Relaxed structures: V2MnBr6

Sheets with different numbers of layers were taken from layered V2MnBr6, stacked as in the bulk. Each sheet stands free in vacuum, and its atoms and in-plane lattice relaxed.

A sheet of V2MnBr6 (C2/m), 1 layer, spin-polarized, not the ground state, relaxed in r2SCAN+rVV10:
9
Lattice="3.8083 0 0 -1.9042 9.8849 0 0 0 16.021" pbc="T T F"
Br 0 2.23 6.522
Br 1.904 5.491 6.55
Br 0 8.754 6.502
Mn 0 0 8.011
V 1.904 3.296 8.01
V 0 6.589 8.011
Br 1.904 1.131 9.519
Br 0 4.394 9.471
Br 1.904 7.655 9.499

A sheet of V2MnBr6 (C2/m), 1 layer, spin-polarized, not the ground state, relaxed in rVV10:
9
Lattice="3.8503 0 0 -1.9252 9.9905 0 0 0 16.021" pbc="T T F"
Br 0 2.256 6.512
Br 1.925 5.549 6.544
Br 0 8.845 6.486
Mn 0 0 8.011
V 1.925 3.331 8.011
V 0 6.66 8.01
Br 1.925 1.146 9.535
Br 0 4.441 9.477
Br 1.925 7.735 9.509

A sheet of V2MnBr6 (C2/m), 2 layers, spin-polarized, not the ground state, relaxed in r2SCAN+rVV10:
18
Lattice="3.8098 0 0 -1.9049 9.8874 0 0 0 22.1104" pbc="T T F"
Br 0 8.754 6.443
Br 0 2.235 6.469
Br 1.905 5.494 6.502
Mn 0 0 7.948
V 1.905 3.299 7.961
V 0 6.593 7.962
Br 0 4.396 9.422
Br 1.905 7.665 9.443
Br 1.905 1.126 9.456
Br 0 2.167 12.654
Br 1.905 5.516 12.668
Br 0 8.785 12.688
V 0 6.588 14.149
V 1.905 9.882 14.15
Mn 1.905 3.293 14.163
Br 1.905 1.058 15.641
Br 1.905 7.687 15.608
Br 0 4.427 15.668

A sheet of V2MnBr6 (C2/m), 2 layers, spin-polarized, not the ground state, relaxed in rVV10:
18
Lattice="3.8538 0 0 -1.9269 10.0016 0 0 0 22.1104" pbc="T T F"
Br 0 2.262 6.5
Br 1.927 5.553 6.541
Br 0 8.844 6.466
V 1.927 3.332 8.003
V 0 6.666 8.004
Mn 1.927 9.997 7.983
Br 1.927 1.136 9.505
Br 0 4.443 9.468
Br 1.927 7.749 9.491
Br 0 2.196 12.606
Br 1.927 5.584 12.619
Br 0 8.89 12.643
V 0 -0.001 14.107
Mn 1.927 3.336 14.127
V 0 6.667 14.106
Br 1.927 1.07 15.61
Br 0 4.489 15.644
Br 1.927 7.78 15.57
